Relaxed structures: Ti4V3MoN4

The amount of S in Ti4V3MoN4 was varied, by putting it in place of one N atom (site 2 of 4) in cells of 24 and 12 atoms. In each cell the atoms and the lattice relaxed.

S substituting for N (site 2 of 4) in Ti4V3MoN4 (Pmm2), 12.5% S, relaxed in PBEsol (VASP):
24
Lattice="3.9932 0 -4.2506 3.9932 0 4.2506 -3.9932 -8.6363 0" pbc="T T T"
N 0 -6.477 -2.096
Mo 1.997 -6.265 -2.125
V 0 -4.489 -2.055
N 1.997 -4.236 -2.125
Ti 1.997 -2.258 -2.125
Ti 0 -8.522 -2.005
N 0 -8.596 0
S 3.993 -8.629 0
Ti 0 -6.546 0
Ti 3.993 -6.393 0
Ti 2.097 -4.224 0
Ti 5.89 -4.224 0
V 0 -2.18 0
N 2.02 -2.223 0
N 5.966 -2.223 0
V 3.993 -1.962 0
V 2.124 -0.289 0
V 5.862 -0.289 0
Ti 0 -8.522 2.005
N 0 -6.477 2.096
Mo 1.997 -6.265 2.125
V 0 -4.489 2.055
N 1.997 -4.236 2.125
Ti 1.997 -2.258 2.125

S substituting for N (site 2 of 4) in Ti4V3MoN4 (Pmm2), 25% S, relaxed in PBEsol (VASP):
12
Lattice="-4.0203 0 0 0 0 -4.3373 0 -8.8938 0" pbc="T T T"
Ti 0 -8.658 -2.169
N 0 -6.608 -2.169
Mo -2.01 -6.357 -2.169
V 0 -4.617 -2.169
N -2.01 -4.347 -2.169
Ti -2.01 -2.382 -2.169
S 0 -8.831 0
Ti 0 -6.552 0
Ti -2.01 -4.361 0
N -2.01 -2.381 0
V 0 -2.213 0
V -2.01 -0.503 0
